Magnetic moments of KZnCrF6 (Imma)

The starting structure is that of RbCuFeF6 (Imma), with Fe replaced by Cr, Cu replaced by Zn, and Rb replaced by K.

Method
VASP relaxed the atoms and the lattice in PBE+U, with PBE PAW potentials (F, K_sv, Cr_pv, Zn), a 520 eV cutoff, Gaussian smearing of 0.05 eV, U = 3.7 eV on Cr d and 4×4×4 k-points along the computed cell's own vectors. r2SCAN was run once at that geometry, with no U, from the same starting spins. Its potential for Cr has the 3p shell in the core. The spins are collinear and spin–orbit coupling is left out, so no moment has an orbital part. An atom's moment is the part within a sphere round it, so the atoms' moments needn't add up to the cell's. In a test, such moments on V to Ni lay typically 0.2 to 0.4 μB from measured ordered moments. In a test, a search of spin orders like the one below ended with antiparallel spins for three in four known antiferromagnets, and with parallel ones for seven in eight ferromagnets.

Computing times, on virtual CPUs of a shared Intel Xeon server
Method | k-points | Work | Runs | Total CPU time
PBE+U (VASP) | 4×4×4 | 1 cell of 18 atoms, relaxed | 3 | 89 min
r2SCAN (VASP) | 4×4×4 | 1 cell of 18 atoms, fixed geometry | 1 | 73 min
A total includes any relaxation, mostly from another method's geometry, and further runs for band edges, spin states, other properties or references, whose cells and meshes can differ.

A machine-learned potential finds that the relaxed structure, once disturbed, distorts and gains about 9 meV per atom or more. The PBE+U formation energy is against the pure elements, each relaxed by the same method but with no U on Cr. It includes the fitted corrections of Wang et al. (2021) that the Materials Project uses: −0.462 eV for each F and −1.999 eV for each Cr. In a test on known compounds, such values lay typically 0.05 eV per atom from measured enthalpies, and over 0.18 in one case of ten. It doesn't show whether the crystal is stable against other compounds.

Structure
The crystal is orthorhombic (Imma). Its 18-atom cell in fractional coordinates:
a, b, c = 7.409, 7.409, 7.409 Å; α, β, γ = 121.43°, 119.77°, 88.96°
F 0.8091 0.0591 0.75
F 0.4206 0.6706 0.75
F 0.8345 0.6841 0.7622
F 0.4219 0.0723 0.7378
F 0.8345 0.0723 0.1504
F 0.4219 0.6841 0.3496
F 0.1909 0.9409 0.25
F 0.5794 0.3294 0.25
F 0.1655 0.3159 0.2378
F 0.5781 0.9277 0.2622
F 0.1655 0.9277 0.8496
F 0.5781 0.3159 0.6504
K 0.8427 0.5927 0.25
K 0.1573 0.4073 0.75
Cr 0.5 0 0.5
Cr 0 0 0
Zn 0.5 0 0
Zn 0.5 0.5 0.5

Spin moments in μB, in the same order of atoms:
PBE+U: 0.00 0.00 0.00 0.00 0.00 0.00 0.00 0.00 0.00 0.00 0.00 0.00 0.00 0.00 2.91 2.91 0.00 0.00
r2SCAN: 0.01 0.00 0.01 0.01 0.01 0.01 0.01 0.00 0.01 0.01 0.01 0.01 0.00 0.00 2.87 2.87 0.00 0.00

Results
Net spin moment of the 18-atom cell: PBE+U gives 6.00 μB, r2SCAN gives 6.00 μB
Formation energy: PBE+U gives −2.937 eV/atom
Volume: PBE+U gives 15.82 Å³ per atom

In PBE+U the state given has parallel spins, and a gap at the computed k-points. Its spins started with sizes of 4 μB on Cr. The crystal was first relaxed from a start with parallel spins, and one other pattern of signs was then tried at that geometry. The first state is the one given. The other had antiparallel spins that cancel, and lay within 1 meV per atom of Cr of it, above or below. So small a difference leaves the true order open. The relaxation kept the symmetry of the atoms and their starting spins. Any distortions of under 0.02 Å were then averaged out.